Crystal record: ZrCr6AlSn5 (P-6m2)

The starting structure is that of ZrMn6GaSn5 (P-6m2), with Mn replaced by Cr, and Ga replaced by Al.

VASP relaxed the atoms and the lattice in PBE, with PBE PAW potentials (Al, Cr_pv, Zr_sv, Sn_d), a 520 eV cutoff, Gaussian smearing of 0.1 eV and 6×6×3 k-points along the computed cell's own vectors. The spins are collinear and spin–orbit coupling is left out, so no moment has an orbital part. An atom's moment is the part within a sphere round it, so the atoms' moments needn't add up to the cell's.

Computing times, on virtual CPUs of a shared server
Method | k-points | Work | Runs | Total CPU time
PBE (VASP) | 6×6×3 | 1 cell of 13 atoms, relaxed | 6 | 4.4 h
A total includes any relaxation, mostly from another method's geometry, and further runs for band edges, spin states, other properties or references, whose cells and meshes can differ.

The PBE formation energy is against the pure elements, each relaxed by the same method, and has no fitted corrections. In a test on known compounds, such values lay typically 0.05 eV per atom from measured enthalpies, and over 0.18 in one case of ten.

The crystal is hexagonal (P-6m2). Its 13-atom cell in JSON:
{"lattice_angstrom": [[5.2873, 0.0, 0.0], [-2.6436, 4.5789, 0.0], [0.0, 0.0, 8.9878]], "species": ["Al", "Cr", "Cr", "Cr", "Cr", "Cr", "Cr", "Zr", "Sn", "Sn", "Sn", "Sn", "Sn"], "fractional": [[0.6667, 0.3333, 0.5], [0.9765, 0.4883, 0.7405], [0.5117, 0.4883, 0.7405], [0.5117, 0.0235, 0.7405], [0.9765, 0.4883, 0.2595], [0.5117, 0.4883, 0.2595], [0.5117, 0.0235, 0.2595], [0.0, 0.0, 0.5], [0.0, 0.0, 0.8316], [0.0, 0.0, 0.1684], [0.3333, 0.6667, 0.0], [0.6667, 0.3333, 0.0], [0.3333, 0.6667, 0.5]]}

Spin moments in μB, in the same order of atoms:
PBE: 0.00 0.00 0.00 0.00 0.00 0.00 0.00 0.00 0.00 0.00 0.00 0.00 0.00

Property | Method and value
Net spin moment of the 13-atom cell | PBE gives 0.00 μB
Formation energy | PBE gives 0.046 eV/atom
Volume | PBE gives 16.74 Å³ per atom

In PBE the state given has no atom with a moment of 0.1 μB or more, and no gap or one of under 0.1 eV. Its spins started with sizes of 3 μB on Cr. The crystal was first relaxed from a start with parallel spins, and two other patterns of signs were then tried at that geometry. Both ended with much the same moments as the first. An order that wasn't tried may lie lower. The relaxation kept the symmetry of the atoms and their starting spins. Any distortions of under 0.02 Å were then averaged out.

As the formation energy is positive, the crystal is unstable against its elements in this method.